Relaxed structures: In4PAs3

Films of In4PAs3 with (10-10) faces were cut to different thicknesses. Each has the bulk's composition, and bare surfaces. Indices refer to the conventional cell of the ordered crystal (R-3m). On the cubic axes of the simpler crystal in which P and As aren't told apart, (10-10) is of the type {211}. The in-plane lattice was held at the bulk's, and all atoms relaxed.

In4PAs3 (R-3m), relaxed in PBEsol:
{"group": "R-3m", "cell": {"a": 3.954, "c": 38.983}, "sites": [["As", "3a", 0, 0, 0], ["As", "6c", 0, 0, 0.249], ["In", "6c", 0, 0, 0.1276], ["In", "6c", 0, 0, 0.3759], ["P", "3b", 0, 0, 0.5]]}

The (10-10) surface of In4PAs3 (R-3m), 3.4 Å film, relaxed in PBEsol:
24
Lattice="38.9753 0 0 0 3.9545 0 0 0 15.2827" pbc="T T F"
In 26.026 1.977 5.349
In 36.969 1.977 5.28
As 2.208 1.977 6.934
P 31.454 1.977 6.855
As 14.331 1.977 7.159
In 33.922 1.977 7.315
In 29.996 0 7.445
As 35.886 0 7.414
In 4.781 1.977 7.474
In 0.645 0 7.638
P 6.496 0 7.641
In 12.347 0 7.644
As 25.984 0 7.641
As 24.06 1.977 7.614
As 27.907 1.977 7.669
In 21.971 0 7.837
In 8.211 1.977 7.809
As 16.081 0 7.869
In 18.045 1.977 7.968
As 37.637 1.977 8.124
As 10.784 1.977 8.349
P 20.513 1.977 8.428
In 25.941 1.977 9.934
In 14.998 1.977 10.003

The (10-10) surface of In4PAs3 (R-3m), 5.7 Å film, relaxed in PBEsol:
40
Lattice="38.9753 0 0 0 3.9545 0 0 0 17.5655" pbc="T T F"
P 8.043 0 5.662
In 18.459 1.977 6.107
In 27.415 1.977 6.075
In 37.829 1.977 6.234
As 35.846 0 6.264
As 16.357 0 6.613
In 9.205 1.977 6.674
As 25.22 0 6.798
As 12.047 1.977 7.048
In 14.699 1.977 7.285
In 34.337 1.977 7.349
In 6.372 0 7.602
As 4.143 1.977 7.569
As 23.813 1.977 7.634
As 29.558 1.977 8.126
P 31.851 1.977 8.251
In 21.388 0 8.484
In 2.199 0 8.562
In 11.748 0 8.78
In 27.228 0 8.785
As 0 1.977 8.783
P 19.488 1.977 8.783
In 36.776 0 9.004
In 17.588 0 9.082
P 7.124 1.977 9.314
As 9.417 1.977 9.439
As 15.162 1.977 9.931
In 32.604 0 9.964
As 34.832 1.977 9.996
In 4.638 1.977 10.216
In 24.276 1.977 10.281
As 26.929 1.977 10.517
As 13.755 0 10.767
In 29.77 1.977 10.891
As 22.618 0 10.952
As 3.13 0 11.301
In 1.146 1.977 11.332
In 11.56 1.977 11.491
In 20.516 1.977 11.458
P 30.932 0 11.903
